Relaxed structures: ZnSiO3

In ZnSiO3, one Si atom in 8 was replaced by B, Fe or In. All runs used one cell of 40 atoms, in which the atoms and the lattice relaxed.

ZnSiO3 (R-3), relaxed in BEEF-vdW (VASP):
{"group": "R-3", "cell": {"a": 4.816, "c": 14.056}, "sites": [["O", "18f", 0.0085, 0.3829, 0.9289], ["Si", "6c", 0, 0, 0.3394], ["Zn", "6c", 0, 0, 0.1295]]}

B substituting for Si in ZnSiO3 (R-3), 1 in 8, spin-polarized, relaxed in r2SCAN (our DFT code):
{"group": "R3", "cell": {"a": 9.488, "c": 13.796}, "sites": [["B", "3a", 0, 0, 0.5982], ["O", "9b", 0.0039, 0.3158, 0.071], ["O", "9b", 0.0096, 0.8204, 0.073], ["O", "9b", 0.0201, 0.6705, 0.5998], ["O", "9b", 0.0218, 0.1568, 0.5934], ["O", "9b", 0.0317, 0.847, 0.7542], ["O", "9b", 0.1473, 0.4694, 0.5955], ["O", "9b", 0.1619, 0.0188, 0.262], ["O", "9b", 0.1711, 0.1448, 0.4069], ["Si", "3a", 0, 0, 0.3411], ["Si", "9b", 0.0018, 0.4978, 0.66], ["Si", "9b", 0.0019, 0.505, 0.3443], ["Zn", "3a", 0, 0, 0.1345], ["Zn", "3a", 0, 0, 0.8504], ["Zn", "9b", 0.0019, 0.5025, 0.8674], ["Zn", "9b", 0.1668, 0.3352, 0.4644]]}

B substituting for Si in ZnSiO3 (R-3), 1 in 8, spin-polarized, relaxed in PBEsol (our DFT code):
{"group": "R3", "cell": {"a": 9.507, "c": 13.779}, "sites": [["B", "3a", 0, 0, 0.5992], ["O", "9b", 0.004, 0.3161, 0.0715], ["O", "9b", 0.0098, 0.8203, 0.0732], ["O", "9b", 0.02, 0.6707, 0.5994], ["O", "9b", 0.0215, 0.1568, 0.5937], ["O", "9b", 0.0313, 0.8474, 0.7546], ["O", "9b", 0.1475, 0.4692, 0.5953], ["O", "9b", 0.1618, 0.0186, 0.2615], ["O", "9b", 0.1713, 0.1449, 0.4071], ["Si", "3a", 0, 0, 0.3408], ["Si", "9b", 0.0019, 0.4979, 0.66], ["Si", "9b", 0.0027, 0.5054, 0.3442], ["Zn", "3a", 0, 0, 0.1338], ["Zn", "3a", 0, 0, 0.8505], ["Zn", "9b", 0.0017, 0.5022, 0.8676], ["Zn", "9b", 0.1672, 0.3352, 0.4637]]}

B substituting for Si in ZnSiO3 (R-3), 1 in 8, spin-polarized, relaxed in BEEF-vdW (VASP):
{"group": "R3", "cell": {"a": 9.632, "c": 14.064}, "sites": [["B", "3a", 0, 0, 0.5978], ["O", "9b", 0.0032, 0.3149, 0.0702], ["O", "9b", 0.0105, 0.8204, 0.0726], ["O", "9b", 0.021, 0.6698, 0.6009], ["O", "9b", 0.0222, 0.1557, 0.5932], ["O", "9b", 0.0337, 0.8475, 0.7537], ["O", "9b", 0.1468, 0.469, 0.5965], ["O", "9b", 0.1622, 0.0193, 0.2626], ["O", "9b", 0.1708, 0.1435, 0.406], ["Si", "3a", 0, 0, 0.3409], ["Si", "9b", 0.0003, 0.5049, 0.3446], ["Si", "9b", 0.0017, 0.4972, 0.6604], ["Zn", "3a", 0, 0, 0.1329], ["Zn", "3a", 0, 0, 0.853], ["Zn", "9b", 0.0012, 0.5023, 0.87], ["Zn", "9b", 0.167, 0.3352, 0.4611]]}

Fe substituting for Si in ZnSiO3 (R-3), 1 in 8, spin-polarized, relaxed in r2SCAN (our DFT code) (doubtful):
{"group": "R3", "cell": {"a": 9.566, "c": 13.763}, "sites": [["Fe", "3a", 0, 0, 0.656], ["O", "9b", 0.0041, 0.3133, 0.0712], ["O", "9b", 0.0067, 0.816, 0.0732], ["O", "9b", 0.0234, 0.6692, 0.5963], ["O", "9b", 0.0242, 0.8514, 0.7414], ["O", "9b", 0.0309, 0.1869, 0.5892], ["O", "9b", 0.1505, 0.4811, 0.5962], ["O", "9b", 0.1618, 0.0196, 0.2619], ["O", "9b", 0.1714, 0.1458, 0.4059], ["Si", "3a", 0, 0, 0.3405], ["Si", "9b", 0.0001, 0.4992, 0.6606], ["Si", "9b", 0.1686, 0.8301, 0.6733], ["Zn", "3a", 0, 0, 0.1321], ["Zn", "3a", 0, 0, 0.8649], ["Zn", "9b", 0.0019, 0.4997, 0.1313], ["Zn", "9b", 0.0034, 0.5041, 0.8683]]}

Fe substituting for Si in ZnSiO3 (R-3), 1 in 8, spin-polarized, relaxed in PBEsol (our DFT code) (doubtful):
{"group": "R3", "cell": {"a": 9.554, "c": 13.742}, "sites": [["Fe", "3a", 0, 0, 0.6602], ["O", "9b", 0.0044, 0.3135, 0.072], ["O", "9b", 0.0059, 0.815, 0.0728], ["O", "9b", 0.0222, 0.8536, 0.7408], ["O", "9b", 0.0236, 0.6699, 0.5949], ["O", "9b", 0.0293, 0.1812, 0.5914], ["O", "9b", 0.1492, 0.4788, 0.5949], ["O", "9b", 0.1617, 0.0191, 0.2613], ["O", "9b", 0.1716, 0.1463, 0.4059], ["Si", "3a", 0, 0, 0.3399], ["Si", "9b", 0.0001, 0.4995, 0.6604], ["Si", "9b", 0.1678, 0.8315, 0.6728], ["Zn", "3a", 0, 0, 0.1314], ["Zn", "3a", 0, 0, 0.8653], ["Zn", "9b", 0.0009, 0.5018, 0.8689], ["Zn", "9b", 0.0023, 0.5001, 0.1315]]}

Fe substituting for Si in ZnSiO3 (R-3), 1 in 8, spin-polarized, relaxed in BEEF-vdW (VASP) (doubtful):
{"group": "R3", "cell": {"a": 9.678, "c": 14.033}, "sites": [["Fe", "3a", 0, 0, 0.66], ["O", "9b", 0.004, 0.3124, 0.0707], ["O", "9b", 0.0056, 0.8143, 0.0718], ["O", "9b", 0.0238, 0.8533, 0.7399], ["O", "9b", 0.0241, 0.6691, 0.5963], ["O", "9b", 0.031, 0.1832, 0.5918], ["O", "9b", 0.1486, 0.4789, 0.5962], ["O", "9b", 0.1622, 0.0202, 0.2625], ["O", "9b", 0.1711, 0.1451, 0.4048], ["Si", "3a", 0, 0, 0.3398], ["Si", "9b", 0.0001, 0.4995, 0.6608], ["Si", "9b", 0.1682, 0.831, 0.6725], ["Zn", "3a", 0, 0, 0.1294], ["Zn", "3a", 0, 0, 0.8674], ["Zn", "9b", 0.0015, 0.5024, 0.8711], ["Zn", "9b", 0.0028, 0.4998, 0.1295]]}

In substituting for Si in ZnSiO3 (R-3), 1 in 8, spin-polarized, relaxed in r2SCAN (our DFT code):
{"group": "R3", "cell": {"a": 9.665, "c": 13.796}, "sites": [["In", "3a", 0, 0, 0.6443], ["O", "9b", 0.001, 0.1769, 0.9325], ["O", "9b", 0.0041, 0.3122, 0.0703], ["O", "9b", 0.0091, 0.8188, 0.0755], ["O", "9b", 0.022, 0.6669, 0.5994], ["O", "9b", 0.0285, 0.846, 0.7436], ["O", "9b", 0.0379, 0.2103, 0.5824], ["O", "9b", 0.1616, 0.0208, 0.263], ["O", "9b", 0.171, 0.1437, 0.4072], ["Si", "3a", 0, 0, 0.3415], ["Si", "9b", 0.1659, 0.3336, 0.9955], ["Si", "9b", 0.171, 0.8264, 0.6741], ["Zn", "3a", 0, 0, 0.1328], ["Zn", "3a", 0, 0, 0.8601], ["Zn", "9b", 0.0018, 0.4997, 0.1277], ["Zn", "9b", 0.0092, 0.5086, 0.8692]]}

In substituting for Si in ZnSiO3 (R-3), 1 in 8, spin-polarized, relaxed in PBEsol (our DFT code):
{"group": "R3", "cell": {"a": 9.683, "c": 13.781}, "sites": [["In", "3a", 0, 0, 0.6438], ["O", "9b", 0.0009, 0.1766, 0.9324], ["O", "9b", 0.004, 0.3125, 0.0708], ["O", "9b", 0.0093, 0.8187, 0.076], ["O", "9b", 0.0221, 0.6671, 0.5991], ["O", "9b", 0.0281, 0.8461, 0.744], ["O", "9b", 0.0381, 0.2104, 0.5818], ["O", "9b", 0.1613, 0.0206, 0.2626], ["O", "9b", 0.1712, 0.1437, 0.4075], ["Si", "3a", 0, 0, 0.3412], ["Si", "9b", 0.1657, 0.3336, 0.9956], ["Si", "9b", 0.171, 0.8265, 0.674], ["Zn", "3a", 0, 0, 0.1322], ["Zn", "3a", 0, 0, 0.8601], ["Zn", "9b", 0.002, 0.5002, 0.1271], ["Zn", "9b", 0.009, 0.5086, 0.8699]]}

In substituting for Si in ZnSiO3 (R-3), 1 in 8, spin-polarized, relaxed in BEEF-vdW (VASP):
{"group": "R3", "cell": {"a": 9.807, "c": 14.096}, "sites": [["In", "3a", 0, 0, 0.645], ["O", "9b", 0.0008, 0.69, 0.9337], ["O", "9b", 0.0013, 0.1774, 0.934], ["O", "9b", 0.0036, 0.3117, 0.0694], ["O", "9b", 0.009, 0.818, 0.0749], ["O", "9b", 0.0292, 0.8456, 0.7426], ["O", "9b", 0.0397, 0.2107, 0.5823], ["O", "9b", 0.1618, 0.0214, 0.2636], ["O", "9b", 0.1706, 0.1423, 0.406], ["Si", "3a", 0, 0, 0.3407], ["Si", "9b", 0.1656, 0.3339, 0.996], ["Si", "9b", 0.171, 0.8261, 0.6738], ["Zn", "3a", 0, 0, 0.1295], ["Zn", "3a", 0, 0, 0.8624], ["Zn", "9b", 0.0036, 0.5008, 0.1257], ["Zn", "9b", 0.0095, 0.509, 0.8721]]}
